Relaxed structures: Sr5N2S2

In Sr5N2S2, a fraction x of the Sr atoms was replaced by Ba. Every composition used one cell of 9 atoms with 5 of these sites, and the atoms and the lattice relaxed.

Sr5N2S2 (C2/m), relaxed in r2SCAN+SOC (our DFT code):
{"group": "C2/m", "cell": {"a": 13.973, "b": 4.914, "c": 8.067, "beta": 125.07}, "sites": [["N", "4i", 0.1113, 0, 0.4182], ["S", "4i", 0.1215, 0.5, 0.9679], ["Sr", "2a", 0, 0, 0], ["Sr", "4i", 0.1207, 0, 0.7376], ["Sr", "4i", 0.1469, 0.5, 0.3769]]}

Sr5N2S2 (C2/m), relaxed in mBEEF (VASP):
{"group": "C2/m", "cell": {"a": 14.068, "b": 4.906, "c": 8.146, "beta": 124.98}, "sites": [["N", "4i", 0.1115, 0, 0.4203], ["S", "4i", 0.122, 0.5, 0.9698], ["Sr", "2a", 0, 0, 0], ["Sr", "4i", 0.1206, 0, 0.7361], ["Sr", "4i", 0.1465, 0.5, 0.3757]]}

BaSr4N2S2 (C2/m), relaxed in PBEsol (our DFT code) (doubtful: two programs disagree under PBEsol):
{"group": "C2/m", "cell": {"a": 13.772, "b": 4.985, "c": 8.104, "beta": 125.22}, "sites": [["Ba", "2a", 0, 0, 0], ["N", "4i", 0.118, 0, 0.4299], ["S", "4i", 0.1213, 0.5, 0.9565], ["Sr", "4i", 0.1225, 0, 0.7382], ["Sr", "4i", 0.1467, 0.5, 0.3815]]}

BaSr4N2S2 (C2/m), relaxed in r2SCAN+SOC (our DFT code):
{"group": "C2/m", "cell": {"a": 13.945, "b": 5.034, "c": 8.202, "beta": 125.17}, "sites": [["Ba", "2a", 0, 0, 0], ["N", "4i", 0.1189, 0, 0.431], ["S", "4i", 0.1218, 0.5, 0.9563], ["Sr", "4i", 0.1222, 0, 0.737], ["Sr", "4i", 0.1473, 0.5, 0.381]]}

BaSr4N2S2 (C2/m), relaxed in HSE06 (our DFT code):
{"group": "C2/m", "cell": {"a": 13.913, "b": 5.016, "c": 8.211, "beta": 125.2}, "sites": [["Ba", "2a", 0, 0, 0], ["N", "4i", 0.1184, 0, 0.4309], ["S", "4i", 0.1218, 0.5, 0.957], ["Sr", "4i", 0.122, 0, 0.736], ["Sr", "4i", 0.1473, 0.5, 0.382]]}

Ba3Sr2N2S2 (Cm), relaxed in PBEsol (our DFT code):
{"group": "Cm", "cell": {"a": 14.498, "b": 4.932, "c": 8.268, "beta": 123.94}, "sites": [["Ba", "2a", 0.1229, 0, 0.5041], ["Ba", "2a", 0.1509, 0.5, 0.9181], ["Ba", "2a", 0.3782, 0.5, 0.4976], ["N", "2a", 0.0976, 0, 0.7887], ["N", "2a", 0.3922, 0.5, 0.191], ["S", "2a", 0.1142, 0.5, 0.2631], ["S", "2a", 0.3812, 0, 0.7459], ["Sr", "2a", 0.3645, 0, 0.0921], ["Sr", "2a", 0.4984, 0.5, 0.9994]]}

Ba3Sr2N2S2 (Cm), relaxed in r2SCAN+SOC (our DFT code):
{"group": "Cm", "cell": {"a": 14.76, "b": 4.969, "c": 8.398, "beta": 123.97}, "sites": [["Ba", "2a", 0.1219, 0, 0.505], ["Ba", "2a", 0.152, 0.5, 0.9196], ["Ba", "2a", 0.378, 0.5, 0.4965], ["N", "2a", 0.097, 0, 0.789], ["N", "2a", 0.3917, 0.5, 0.1915], ["S", "2a", 0.1148, 0.5, 0.2626], ["S", "2a", 0.3793, 0, 0.7461], ["Sr", "2a", 0.3662, 0, 0.0921], ["Sr", "2a", 0.4991, 0.5, 0.9976]]}

Ba3Sr2N2S2 (Cm), relaxed in mBEEF (VASP) (doubtful: it relaxed to a cell whose proportions differ from the given one's by over 8%):
{"group": "Cm", "cell": {"a": 15.349, "b": 4.751, "c": 8.611, "beta": 123.5}, "sites": [["Ba", "2a", 0.1116, 0, 0.4989], ["Ba", "2a", 0.1688, 0.5, 0.9225], ["Ba", "2a", 0.3701, 0.5, 0.4928], ["N", "2a", 0.0896, 0, 0.7828], ["N", "2a", 0.3923, 0.5, 0.2237], ["S", "2a", 0.1138, 0.5, 0.2465], ["S", "2a", 0.3629, 0, 0.7486], ["Sr", "2a", 0.0058, 0, 0.9702], ["Sr", "2a", 0.3849, 0, 0.114]]}

Ba3Sr2N2S2 (Cm), relaxed in HSE06 (our DFT code):
{"group": "Cm", "cell": {"a": 14.799, "b": 4.937, "c": 8.411, "beta": 124.18}, "sites": [["Ba", "2a", 0.1216, 0, 0.5052], ["Ba", "2a", 0.1514, 0.5, 0.9195], ["Ba", "2a", 0.3785, 0.5, 0.4964], ["N", "2a", 0.0956, 0, 0.7861], ["N", "2a", 0.3922, 0.5, 0.1941], ["S", "2a", 0.1153, 0.5, 0.2619], ["S", "2a", 0.3787, 0, 0.7463], ["Sr", "2a", 0.368, 0, 0.0942], ["Sr", "2a", 0.4988, 0.5, 0.9964]]}

Ba4SrN2S2 (C2/m), relaxed in PBEsol (our DFT code) (doubtful: two programs disagree under PBEsol):
{"group": "C2/m", "cell": {"a": 14.447, "b": 5.002, "c": 8.209, "beta": 122.39}, "sites": [["Ba", "4i", 0.1223, 0, 0.4982], ["Ba", "4i", 0.1447, 0.5, 0.9033], ["N", "4i", 0.0958, 0, 0.788], ["S", "4i", 0.1172, 0.5, 0.2569], ["Sr", "2a", 0, 0, 0]]}

Ba4SrN2S2 (C2/m), relaxed in r2SCAN+SOC (our DFT code):
{"group": "C2/m", "cell": {"a": 14.703, "b": 5.06, "c": 8.324, "beta": 122.42}, "sites": [["Ba", "4i", 0.1218, 0, 0.4992], ["Ba", "4i", 0.1443, 0.5, 0.9034], ["N", "4i", 0.0959, 0, 0.7888], ["S", "4i", 0.1185, 0.5, 0.2576], ["Sr", "2a", 0, 0, 0]]}

Ba4SrN2S2 (C2/m), relaxed in HSE06 (our DFT code):
{"group": "C2/m", "cell": {"a": 14.792, "b": 5.018, "c": 8.374, "beta": 122.94}, "sites": [["Ba", "4i", 0.1211, 0, 0.4996], ["Ba", "4i", 0.1419, 0.5, 0.9036], ["N", "4i", 0.0944, 0, 0.7855], ["S", "4i", 0.1189, 0.5, 0.2571], ["Sr", "2a", 0, 0, 0]]}

Ba5N2S2 (C2/m), relaxed in PBEsol (our DFT code) (doubtful: two programs disagree under PBEsol):
{"group": "C2/m", "cell": {"a": 14.565, "b": 5.117, "c": 8.341, "beta": 123.74}, "sites": [["Ba", "2a", 0, 0, 0], ["Ba", "4i", 0.1223, 0, 0.5012], ["Ba", "4i", 0.1464, 0.5, 0.9093], ["N", "4i", 0.1072, 0, 0.7948], ["S", "4i", 0.1188, 0.5, 0.2687]]}

Ba5N2S2 (C2/m), relaxed in r2SCAN+SOC (our DFT code):
{"group": "C2/m", "cell": {"a": 14.763, "b": 5.218, "c": 8.408, "beta": 123.51}, "sites": [["Ba", "2a", 0, 0, 0], ["Ba", "4i", 0.1231, 0, 0.5045], ["Ba", "4i", 0.1468, 0.5, 0.9104], ["N", "4i", 0.1104, 0, 0.7991], ["S", "4i", 0.1192, 0.5, 0.271]]}

Ba5N2S2 (C2/m), relaxed in mBEEF (VASP):
{"group": "C2/m", "cell": {"a": 14.86, "b": 5.195, "c": 8.401, "beta": 123.1}, "sites": [["Ba", "2a", 0, 0, 0], ["Ba", "4i", 0.125, 0, 0.5108], ["Ba", "4i", 0.1463, 0.5, 0.9101], ["N", "4i", 0.1136, 0, 0.7988], ["S", "4i", 0.119, 0.5, 0.2706]]}

Ba5N2S2 (C2/m), relaxed in HSE06 (our DFT code):
{"group": "C2/m", "cell": {"a": 14.871, "b": 5.146, "c": 8.504, "beta": 124.27}, "sites": [["Ba", "2a", 0, 0, 0], ["Ba", "4i", 0.122, 0, 0.5043], ["Ba", "4i", 0.145, 0.5, 0.9103], ["N", "4i", 0.1079, 0, 0.794], ["S", "4i", 0.1197, 0.5, 0.2688]]}
